Crystal record: TaPSe (Pbcm)

This crystal was derived from TaNO (P21/c) by replacing N by P, then replacing O by Se.

How was it computed?
The geometry is from r2SCAN (VASP, 520 eV cutoff) under symmetry constraints. Values from PBE (VASP) and the machine-learned potential SevenNet-0 follow a separate relaxation.

Computing times, on virtual CPUs of a shared server
Method | k-points | One run
r2SCAN (VASP) | 5×6×6 | not given
r2SCAN (GPAW) | 5×6×6 | 6.5 min on 8 CPUs
PBE (VASP) | 5×6×6 | not given
rSCAN (VASP) | 5×6×6 | not given
SevenNet-0 | n/a | under 1 s on 1 CPU
One run is the wall time to compute the 12-atom cell from scratch, at fixed geometry with those k-points, plus any analysis of its bands, orbitals and charges, which differs between methods.

The cell's proportions changed by 37% as it relaxed. The density of states is a broadened average over interpolated bands, and can be 20% or more from the value at the Fermi level itself. The formation energy's elemental references include orthorhombic P.

What does the calculation predict?
Property | Method and value
Formation energy (eV/atom) | r2SCAN gives −0.660, PBE gives −0.578, SevenNet-0 gives −0.697
Volume per atom (Å³) | r2SCAN gives 17.97, PBE gives 18.15, SevenNet-0 gives 17.53
Bulk modulus (GPa) | SevenNet-0 gives 139
Density of states within 0.4 eV of E_F (states/eV per atom) | r2SCAN gives 0.39, PBE gives 0.42

It has no band gap in r2SCAN, and the states at the Fermi level are mainly Ta d.

What is known of its stability?
At 0 K, SevenNet-0 finds no imaginary vibration in a supercell of 48 atoms.

Where are the atoms?
data_TaPSe
_symmetry_space_group_name_H-M 'Pbcm'
_symmetry_Int_Tables_number 57
_cell_length_a 6.332
_cell_length_b 7.005
_cell_length_c 4.862
_cell_angle_alpha 90
_cell_angle_beta 90
_cell_angle_gamma 90
loop_
_atom_site_label
_atom_site_fract_x
_atom_site_fract_y
_atom_site_fract_z
P1 0.5561 0.25 0
Se1 0.1119 0.406 0.25
Ta1 0.29 0.0345 0.25